Relaxed structures: Mo3Se5Te

In a sheet of Mo3Se5Te, every Mo atom was replaced by Sn, W or Re. Each began in the structure of Mo3Se5Te, and the atoms and the in-plane lattice relaxed within its symmetry.

A sheet of Mo3Se5Te, relaxed in r2SCAN (VASP):
9
Lattice="8.8723 0.0003 0 -0.636 3.2983 0 0 0 16.5834" pbc="T T F"
Se 7.605 1.466 6.518
Se 4.427 2.564 6.529
Se 1.905 0.367 6.59
Mo 3.835 0.739 8.196
Mo 0.602 1.826 8.2
Mo 6.333 2.932 8.158
Se 7.562 1.458 9.814
Se 4.474 2.573 9.826
Te 1.906 0.367 10.076

A sheet of Mo3Se5Te, relaxed in PBEsol (GPAW):
9
Lattice="8.7244 -0.0002 0 -0.6255 3.2442 0 0 0 16.5834" pbc="T T F"
Se 7.478 1.442 6.512
Se 4.353 2.522 6.523
Se 1.874 0.361 6.575
Mo 3.767 0.726 8.197
Mo 0.595 1.797 8.195
Mo 6.228 2.883 8.162
Se 7.44 1.435 9.827
Se 4.395 2.53 9.839
Te 1.873 0.361 10.078

A sheet of Sn3Se5Te, relaxed in r2SCAN (VASP):
9
Lattice="10.262 -0.003 0 -0.7368 3.8213 0 0 0 16.6624" pbc="T T F"
Se 0.746 0.144 6.647
Se 7.316 1.411 6.621
Se 3.656 2.687 6.687
Sn 5.16 0.995 8.231
Sn 1.435 2.258 8.233
Sn 8.056 3.535 8.177
Se 9.483 1.828 9.749
Se 5.92 3.123 9.768
Te 2.923 0.564 10.051

A sheet of Sn3Se5Te, relaxed in PBEsol (GPAW):
9
Lattice="10.1622 0.0067 0 -0.7261 3.7656 0 0 0 16.6624" pbc="T T F"
Se 0.729 0.141 6.616
Se 7.242 1.396 6.618
Se 3.632 2.653 6.675
Sn 5.111 0.986 8.246
Sn 1.421 2.227 8.202
Sn 7.979 3.491 8.187
Se 9.41 1.814 9.763
Se 5.865 3.084 9.799
Te 2.887 0.557 10.056

A sheet of W3Se5Te, relaxed in r2SCAN (VASP):
9
Lattice="8.8641 0 0 -0.6355 3.2958 0 0 0 16.6203" pbc="T T F"
Se 7.598 1.465 6.518
Se 4.422 2.562 6.532
Se 1.904 0.367 6.592
W 3.831 0.739 8.206
W 0.6 1.825 8.209
W 6.329 2.929 8.165
Se 7.555 1.457 9.83
Se 4.471 2.571 9.841
Te 1.903 0.367 10.091

A sheet of W3Se5Te, relaxed in PBEsol (GPAW):
9
Lattice="8.7324 -0.0003 0 -0.6262 3.2474 0 0 0 16.6203" pbc="T T F"
Se 7.485 1.443 6.509
Se 4.356 2.524 6.522
Se 1.876 0.362 6.574
W 3.77 0.727 8.206
W 0.595 1.799 8.205
W 6.236 2.886 8.169
Se 7.446 1.436 9.845
Se 4.401 2.533 9.855
Te 1.873 0.361 10.097

A sheet of Re3Se5Te, unstable to distortion according to a learned potential, relaxed in r2SCAN (VASP):
9
Lattice="9.0161 0.0544 0 -0.6262 3.2475 0 0 0 16.5782" pbc="T T F"
Se 4.522 2.556 6.414
Se 7.618 1.469 6.496
Se 2.056 0.396 6.813
Re 4.243 0.818 8.189
Re 0.366 1.755 8.164
Re 6.318 2.902 8.155
Te 2.049 0.395 9.806
Se 7.609 1.467 9.811
Se 4.581 2.567 9.954

A sheet of Re3Se5Te, unstable to distortion according to a learned potential, relaxed in PBEsol (GPAW):
9
Lattice="8.9433 0.0927 0 -0.6067 3.1465 0 0 0 16.5782" pbc="T T F"
Se 4.511 2.502 6.388
Se 7.558 1.457 6.469
Se 2.048 0.395 6.8
Re 0.358 1.701 8.149
Re 4.202 0.81 8.193
Re 6.263 2.839 8.157
Te 2.031 0.392 9.811
Se 7.566 1.459 9.842
Se 4.569 2.513 9.993

A sheet of Sn3Se5Te, held on the lattice of Mo3Se5Te, relaxed in r2SCAN (VASP):
9
Lattice="8.8729 0.0003 0 -0.636 3.2984 0 0 0 16.5834" pbc="T T F"
Se 2.493 0.481 4.306
Sn 1.653 2.029 6.115
Se 7.96 1.535 6.223
Se 4.758 2.628 7.141
Sn 7.171 3.093 8.336
Sn 3.399 0.655 8.429
Se 3.049 2.299 10.464
Te 0.747 0.144 11.279
Se 7.42 1.431 11.616

A sheet of Sn3Se5Te, held on the lattice of Mo3Se5Te, relaxed in PBEsol (GPAW):
9
Lattice="8.7245 -0.0002 0 -0.6255 3.2442 0 0 0 16.5834" pbc="T T F"
Se 2.48 0.478 4.351
Sn 1.491 1.97 6.157
Se 7.653 1.476 6.256
Se 4.737 2.596 7.106
Sn 3.285 0.634 8.357
Sn 7.067 3.045 8.518
Se 3.027 2.266 10.471
Te 0.899 0.173 11.217
Se 7.363 1.42 11.474
